Relaxed structures: Rb2O

Films of Rb2O with (10-11) faces were cut to different thicknesses. Each has the bulk's composition, and bare surfaces. The in-plane lattice was held at the bulk's, and all atoms relaxed.

The (10-11) surface of Rb2O (R-3m), 7.3 Å film, relaxed in PBE (VASP):
6
Lattice="4.2814 0 0 -2.1407 6.6454 0 0 0 18.5876" pbc="T T F"
Rb 2.141 6.013 6.379
O 2.141 0.41 7.569
Rb 0 2.177 8.36
Rb 0 6.53 10.227
O 0 1.652 11.018
Rb 2.141 2.694 12.209

The (10-11) surface of Rb2O (R-3m), 10.9 Å film, relaxed in PBE (VASP):
9
Lattice="4.2814 0 0 -2.1407 6.6454 0 0 0 22.2301" pbc="T T F"
Rb 2.141 6.004 6.352
O 2.141 0.395 7.563
Rb 0 2.074 8.432
Rb 0 6.431 10.233
O 0 1.375 11.115
Rb 2.141 2.964 11.997
Rb 0 0.676 13.798
O 2.141 2.355 14.667
Rb 0 3.391 15.878

The (10-11) surface of Rb2O (R-3m), 14.6 Å film, relaxed in PBE (VASP):
12
Lattice="4.2814 0 0 -2.1407 6.6454 0 0 0 25.8727" pbc="T T F"
Rb 2.141 6.041 6.328
O 2.141 0.417 7.551
Rb 0 2.092 8.439
Rb 0 6.417 10.207
O 0 1.366 11.11
Rb 2.141 2.864 12.068
Rb 0 0.573 13.805
O 2.141 2.071 14.762
Rb 0 3.666 15.665
Rb 2.141 1.345 17.434
O 0 3.02 18.322
Rb 2.141 4.041 19.544

The (10-11) surface of Rb2O (R-3m), 18.2 Å film, relaxed in PBE (VASP):
15
Lattice="4.2814 0 0 -2.1407 6.6454 0 0 0 29.5153" pbc="T T F"
Rb 2.141 6.064 6.321
O 2.141 0.436 7.547
Rb 0 2.106 8.441
Rb 0 6.424 10.199
O 0 1.368 11.111
Rb 2.141 2.868 12.073
Rb 0 0.556 13.79
O 2.141 2.062 14.758
Rb 0 3.569 15.725
Rb 2.141 1.256 17.442
O 0 2.757 18.405
Rb 2.141 4.346 19.316
Rb 0 2.019 21.074
O 2.141 3.688 21.968
Rb 0 4.706 23.194
